U2S3OCl4 (R3m)

U2S3OCl4 was derived from UO2F2 (R-3m) by replacing F by Cl, then replacing 75% of the O by S in an ordered pattern.

Our DFT code relaxed the cell in r2SCAN+D3(BJ), with our DFT code's soft PAW datasets, plane waves to 500 eV, Gaussian smearing of 0.02 eV. A copy was also relaxed with the hybrid HSE06+D3(BJ) (our DFT code) and rVV10 (our DFT code).

Computing times, on virtual CPUs of a shared AMD EPYC server
Method | k-points | One run
r2SCAN+D3(BJ) (our DFT code) | 6×6×6 | 2.5 min on 1 CPU
rVV10 (our DFT code) | 6×6×6 | 83 s on 1 CPU
MGGAC (VASP) | 6×6×6 | not given
MS2 (VASP) | 6×6×6 | not given
HISS+SOC (our DFT code) | 3×3×3 | 7.9 min on 4 CPUs
HSE06+D3(BJ) (our DFT code) | 3×3×3 | 3.7 min on 1 CPU
One run is the wall time to compute the 10-atom cell from scratch, at fixed geometry with those k-points, plus any analysis of its bands, orbitals and charges, which differs between methods. Semilocal runs correct the energies, forces and stresses of HISS+SOC (our DFT code) and HSE06+D3(BJ) (our DFT code) for a coarse k-mesh, and a single run's time leaves them out.

An atom moved by 1.1 Å as the cell relaxed, so its bonds may not be those that it was built with. The cell's proportions changed by 29% as it relaxed. The formation energy's elemental references include the S8 molecule. Spin-orbit coupling is strong in a 5f shell, and a method leaves it out unless its name or settings say otherwise. Spin-orbit coupling splits 5f bands by about 1 eV, so the gaps, masses and densities of states of a method without it are rough. HSE06+D3(BJ) (our DFT code): In tests on layered crystals, this functional made a layer's own lattice about 1% too small, and put the layers about 3% too close. The HSE06+D3(BJ) k-mesh is coarse, which can put its gap about 0.05 eV off.

data_U2S3OCl4
_symmetry_space_group_name_H-M 'R3m'
_symmetry_Int_Tables_number 160
_cell_length_a 4.973
_cell_length_b 4.973
_cell_length_c 36.227
_cell_angle_alpha 90
_cell_angle_beta 90
_cell_angle_gamma 120
loop_
_atom_site_label
_atom_site_fract_x
_atom_site_fract_y
_atom_site_fract_z
S1 0 0 0.4441
S2 0 0 0.933
S3 0 0 0.0584
O1 0 0 0.5549
Cl1 0 0 0.3367
Cl2 0 0 0.8301
Cl3 0 0 0.1856
Cl4 0 0 0.6549
U1 0 0 0.9957
U2 0 0 0.5066

At 0 K, rVV10 finds no imaginary vibration at the zone centre.

Method | Band gap (eV) | Formation energy (eV/atom) | Volume per atom (Å³) | Bulk modulus (GPa)
r2SCAN+D3(BJ) | 0.97 | −1.576 | 25.87 | n/a
HSE06+D3(BJ) | 2.70 | n/a | 24.76 | 24
rVV10 | 0.55 | −1.563 | 25.76 | n/a

In r2SCAN+D3(BJ) the gap is indirect; the valence edge is mainly U f and S p; the conduction edge is mainly U f.